Relaxed structures: BN

In a sheet of BN, one N atom in 16 was replaced by C, O or Se. All runs used one cell of 32 atoms, in which the atoms and the in-plane lattice relaxed.

Se substituting for N in a sheet of BN, 1 in 16, spin-polarized, relaxed in PBE (GPAW):
32
Lattice="10.052 0 0 -5.026 8.7053 0 0 0 13.0038" pbc="T T F"
N 6.277 0.726 6.334
N -1.264 5.075 6.334
N 3.765 5.075 6.334
B 1.251 6.527 6.334
B 6.277 2.176 6.361
N 5.022 2.901 6.379
N 7.531 2.901 6.379
B 5.022 4.35 6.361
B 7.531 4.35 6.361
B -0.008 4.353 6.381
B 2.51 4.353 6.381
N 1.251 5.075 6.351
N 6.277 5.074 6.379
B -1.262 6.524 6.381
B 3.763 6.524 6.381
N -0.006 7.253 6.351
N 2.508 7.253 6.351
B -0.003 8.704 6.381
B 2.504 8.704 6.381
N 3.773 0.728 6.526
N 8.78 0.728 6.526
B 3.772 2.179 6.489
B 8.781 2.179 6.489
N -0.015 2.905 6.526
N 2.516 2.905 6.526
B 6.277 6.517 6.489
N -2.518 7.242 6.526
N 5.02 7.242 6.526
B 1.251 2.253 6.77
B -2.451 8.664 6.77
B 4.952 8.664 6.77
Se 1.251 0.723 8.156
